Relaxed structures: Ba2AuCu

Films of Ba2AuCu with (110) faces were cut to different thicknesses. Each has the bulk's composition, and bare surfaces. The in-plane lattice was held at the bulk's, and all atoms relaxed.

Ba2AuCu (Fm-3m), relaxed in r2SCAN (VASP):
{"group": "Fm-3m", "cell": {"a": 7.903}, "sites": [["Au", "4b", 0, 0, 0.5], ["Ba", "8c", 0.25, 0.25, 0.25], ["Cu", "4a", 0, 0, 0]]}

Ba2AuCu (Fm-3m), relaxed in PBEsol (GPAW):
{"group": "Fm-3m", "cell": {"a": 7.792}, "sites": [["Au", "4b", 0, 0, 0.5], ["Ba", "8c", 0.25, 0.25, 0.25], ["Cu", "4a", 0, 0, 0]]}

The (110) surface of Ba2AuCu (Fm-3m), 5.5 Å film, relaxed in r2SCAN (VASP):
8
Lattice="5.5884 0 0 0 7.9032 0 0 0 15.743" pbc="T T F"
Ba 0 1.962 6.327
Ba 0 5.941 6.327
Au 2.794 0 6.968
Cu 2.794 3.952 7.011
Cu 0 0 8.732
Au 0 3.952 8.775
Ba 2.794 1.99 9.416
Ba 2.794 5.913 9.416

The (110) surface of Ba2AuCu (Fm-3m), 5.5 Å film, relaxed in PBEsol (GPAW):
8
Lattice="5.51 0 0 0 7.7923 0 0 0 15.743" pbc="T T F"
Ba 0 1.936 6.33
Ba 0 5.856 6.33
Au 2.755 0 6.969
Cu 2.755 3.896 7.033
Cu 0 0 8.71
Au 0 3.896 8.774
Ba 2.755 1.96 9.413
Ba 2.755 5.832 9.413

The (110) surface of Ba2AuCu (Fm-3m), 8.2 Å film, relaxed in r2SCAN (VASP):
12
Lattice="5.5884 0 0 0 7.9032 0 0 0 18.4859" pbc="T T F"
Ba 0 1.979 6.389
Ba 0 5.924 6.389
Au 2.794 0 6.653
Cu 2.794 3.952 6.654
Cu 0 0 9.243
Ba 2.794 1.996 9.243
Au 0 3.952 9.243
Ba 2.794 5.907 9.243
Au 2.794 0 11.833
Cu 2.794 3.952 11.832
Ba 0 1.979 12.097
Ba 0 5.924 12.097

The (110) surface of Ba2AuCu (Fm-3m), 8.2 Å film, relaxed in PBEsol (GPAW):
12
Lattice="5.51 0 0 0 7.7923 0 0 0 18.4859" pbc="T T F"
Ba 0 1.951 6.421
Ba 0 5.841 6.421
Au 2.755 0 6.677
Cu 2.755 3.896 6.709
Cu 0 0 9.243
Ba 2.755 1.962 9.243
Au 0 3.896 9.243
Ba 2.755 5.83 9.243
Au 2.755 0 11.809
Cu 2.755 3.896 11.777
Ba 0 1.951 12.064
Ba 0 5.841 12.064

The (110) surface of Ba2AuCu (Fm-3m), 11.0 Å film, relaxed in r2SCAN (VASP):
16
Lattice="5.5884 0 0 0 7.9032 0 0 0 21.2289" pbc="T T F"
Ba 0 1.97 6.256
Ba 0 5.933 6.256
Au 2.794 0 6.733
Cu 2.794 3.952 6.76
Cu 0 0 8.833
Au 0 3.952 8.914
Ba 2.794 1.988 9.262
Ba 2.794 5.915 9.262
Ba 0 1.964 11.966
Ba 0 5.94 11.966
Au 2.794 0 12.315
Cu 2.794 3.952 12.396
Cu 0 0 14.468
Au 0 3.952 14.495
Ba 2.794 1.981 14.972
Ba 2.794 5.922 14.972

The (110) surface of Ba2AuCu (Fm-3m), 11.0 Å film, relaxed in PBEsol (GPAW):
16
Lattice="5.51 0 0 0 7.7923 0 0 0 21.2289" pbc="T T F"
Ba 0 1.941 6.287
Ba 0 5.851 6.287
Au 2.755 0 6.806
Cu 2.755 3.896 6.868
Cu 0 0 8.811
Au 0 3.896 8.882
Ba 2.755 1.954 9.307
Ba 2.755 5.838 9.307
Ba 0 1.942 11.922
Ba 0 5.85 11.922
Au 2.755 0 12.347
Cu 2.755 3.896 12.418
Cu 0 0 14.361
Au 0 3.896 14.423
Ba 2.755 1.955 14.942
Ba 2.755 5.837 14.942
